YAl3B2N6 (Cm)

YAl3B2N6 was built from GaAl3B2N6 (Cm; itself made from BN by substitution) by replacing Ga by Y.

How was it computed?
We optimised the atoms and lattice with plane-wave rev-vdW-DF2 in VASP, keeping the symmetry. We then ran the hybrid PBE0@PBE (GPAW) on the result.

Computing times, on virtual CPUs of a shared server
Method | k-points | One run
rev-vdW-DF2 (VASP) | 10×10×10 | not given
PBE0@PBE (GPAW) | 5×5×5 | 28 min on 8 CPUs
One run is the wall time to compute the 12-atom cell from scratch, at fixed geometry with those k-points, plus any analysis of its bands, orbitals and charges, which differs between methods.

The cell's proportions changed by 43% as it relaxed. A machine-learned potential finds that this structure, once disturbed, distorts and gains at least 133 meV per atom.

Where are the atoms?
Monoclinic, Cm (No. 8), with a = 12.181 Å, b = 2.831 Å, c = 7.896 Å, β = 109.7°
B 2a (0.9991, 0, 0.957), 2a (0.3800, 0, 0.266)
N 2a (0.9163, 0, 0.777), 2a (0.2597, 0, 0.143), 2a (0.1986, 0, 0.457), 2a (0.6931, 0, 0.762), 2a (0.5523, 0, 0.046), 2a (0.9292, 0, 0.328)
Al 2a (0.7001, 0, 0.994), 2a (0.3017, 0, 0.700), 2a (0.6803, 0, 0.303)
Y 2a (0.0564, 0, 0.602)

Y has 5 N at 2.19 to 2.53 Å; B has 3 N at 1.44 to 1.62 Å.

What does the calculation predict?
Band gap (eV): rev-vdW-DF2 gives 0.95, PBE0@PBE gives 3.02
Formation energy (eV/atom): rev-vdW-DF2 gives −1.013
Volume per atom (Å³): rev-vdW-DF2 gives 10.68

In rev-vdW-DF2 the gap is direct; the valence edge is mainly N p. Local-orbital LDA in the program SIESTA disagrees on the formation energy, giving −1.372 eV/atom.